Relaxed structures: TiPtSi

Biaxial strain was applied to TiPtSi in the (001) plane. Positive strain is tensile. Indices refer to the conventional cell of the ordered crystal (F-43m). The atoms and the rest of the lattice relaxed, so that the only stress is the imposed one.

TiPtSi (F-43m), relaxed in PW91 (GPAW):
{"group": "F-43m", "cell": {"a": 5.902}, "sites": [["Pt", "4c", 0.25, 0.25, 0.25], ["Si", "4a", 0, 0, 0], ["Ti", "4b", 0, 0, 0.5]]}

TiPtSi (F-43m), relaxed in revPBE (SIESTA):
{"group": "F-43m", "cell": {"a": 5.929}, "sites": [["Pt", "4d", 0.25, 0.25, 0.75], ["Si", "4a", 0, 0, 0], ["Ti", "4b", 0, 0, 0.5]]}

TiPtSi (F-43m), -0.8% biaxial strain in the (001) plane, relaxed in PBE (Quantum ESPRESSO):
{"group": "I-4m2", "cell": {"a": 4.138, "c": 5.957}, "sites": [["Pt", "2d", 0, 0.5, 0.75], ["Si", "2a", 0, 0, 0], ["Ti", "2b", 0, 0, 0.5]]}

TiPtSi (F-43m), -0.8% biaxial strain in the (001) plane, relaxed in PW91 (GPAW):
{"group": "I-4m2", "cell": {"a": 4.14, "c": 5.96}, "sites": [["Pt", "2d", 0, 0.5, 0.75], ["Si", "2a", 0, 0, 0], ["Ti", "2b", 0, 0, 0.5]]}

TiPtSi (F-43m), -0.8% biaxial strain in the (001) plane, relaxed in r2SCAN (VASP):
{"group": "I-4m2", "cell": {"a": 4.118, "c": 5.925}, "sites": [["Pt", "2d", 0, 0.5, 0.75], ["Si", "2a", 0, 0, 0], ["Ti", "2b", 0, 0, 0.5]]}

TiPtSi (F-43m), -0.8% biaxial strain in the (001) plane, relaxed in revPBE (SIESTA):
{"group": "I-4m2", "cell": {"a": 4.159, "c": 5.988}, "sites": [["Pt", "2d", 0, 0.5, 0.75], ["Si", "2a", 0, 0, 0], ["Ti", "2b", 0, 0, 0.5]]}

TiPtSi (F-43m), -1.6% biaxial strain in the (001) plane, relaxed in PBE (Quantum ESPRESSO):
{"group": "I-4m2", "cell": {"a": 4.105, "c": 6.016}, "sites": [["Pt", "2d", 0, 0.5, 0.75], ["Si", "2a", 0, 0, 0], ["Ti", "2b", 0, 0, 0.5]]}

TiPtSi (F-43m), -1.6% biaxial strain in the (001) plane, relaxed in PW91 (GPAW):
{"group": "I-4m2", "cell": {"a": 4.107, "c": 6.02}, "sites": [["Pt", "2d", 0, 0.5, 0.75], ["Si", "2a", 0, 0, 0], ["Ti", "2b", 0, 0, 0.5]]}

TiPtSi (F-43m), -1.6% biaxial strain in the (001) plane, relaxed in r2SCAN (VASP):
{"group": "I-4m2", "cell": {"a": 4.084, "c": 5.983}, "sites": [["Pt", "2d", 0, 0.5, 0.75], ["Si", "2a", 0, 0, 0], ["Ti", "2b", 0, 0, 0.5]]}

TiPtSi (F-43m), -1.6% biaxial strain in the (001) plane, relaxed in revPBE (SIESTA):
{"group": "I-4m2", "cell": {"a": 4.126, "c": 6.048}, "sites": [["Pt", "2d", 0, 0.5, 0.75], ["Si", "2a", 0, 0, 0], ["Ti", "2b", 0, 0, 0.5]]}

TiPtSi (F-43m), -2.4% biaxial strain in the (001) plane, relaxed in PBE (Quantum ESPRESSO):
{"group": "I-4m2", "cell": {"a": 4.071, "c": 6.078}, "sites": [["Pt", "2d", 0, 0.5, 0.75], ["Si", "2a", 0, 0, 0], ["Ti", "2b", 0, 0, 0.5]]}

TiPtSi (F-43m), -2.4% biaxial strain in the (001) plane, relaxed in PW91 (GPAW):
{"group": "I-4m2", "cell": {"a": 4.073, "c": 6.083}, "sites": [["Pt", "2d", 0, 0.5, 0.75], ["Si", "2a", 0, 0, 0], ["Ti", "2b", 0, 0, 0.5]]}

TiPtSi (F-43m), -2.4% biaxial strain in the (001) plane, relaxed in r2SCAN (VASP):
{"group": "I-4m2", "cell": {"a": 4.051, "c": 6.042}, "sites": [["Pt", "2d", 0, 0.5, 0.75], ["Si", "2a", 0, 0, 0], ["Ti", "2b", 0, 0, 0.5]]}

TiPtSi (F-43m), -2.4% biaxial strain in the (001) plane, relaxed in revPBE (SIESTA):
{"group": "I-4m2", "cell": {"a": 4.092, "c": 6.111}, "sites": [["Pt", "2d", 0, 0.5, 0.75], ["Si", "2a", 0, 0, 0], ["Ti", "2b", 0, 0, 0.5]]}

TiPtSi (F-43m), -2.4% biaxial strain in the (001) plane, other dimensions held, relaxed in PBE (Quantum ESPRESSO):
{"group": "I-4m2", "cell": {"a": 4.071, "c": 5.899}, "sites": [["Pt", "2d", 0, 0.5, 0.75], ["Si", "2a", 0, 0, 0], ["Ti", "2b", 0, 0, 0.5]]}

TiPtSi (F-43m), -2.4% biaxial strain in the (001) plane, other dimensions held, relaxed in PW91 (GPAW):
{"group": "I-4m2", "cell": {"a": 4.073, "c": 5.902}, "sites": [["Pt", "2d", 0, 0.5, 0.75], ["Si", "2a", 0, 0, 0], ["Ti", "2b", 0, 0, 0.5]]}

TiPtSi (F-43m), -2.4% biaxial strain in the (001) plane, other dimensions held, relaxed in r2SCAN (VASP):
{"group": "I-4m2", "cell": {"a": 4.051, "c": 5.87}, "sites": [["Pt", "2d", 0, 0.5, 0.75], ["Si", "2a", 0, 0, 0], ["Ti", "2b", 0, 0, 0.5]]}

TiPtSi (F-43m), -2.4% biaxial strain in the (001) plane, other dimensions held, relaxed in revPBE (SIESTA):
{"group": "I-4m2", "cell": {"a": 4.092, "c": 5.929}, "sites": [["Pt", "2d", 0, 0.5, 0.75], ["Si", "2a", 0, 0, 0], ["Ti", "2b", 0, 0, 0.5]]}
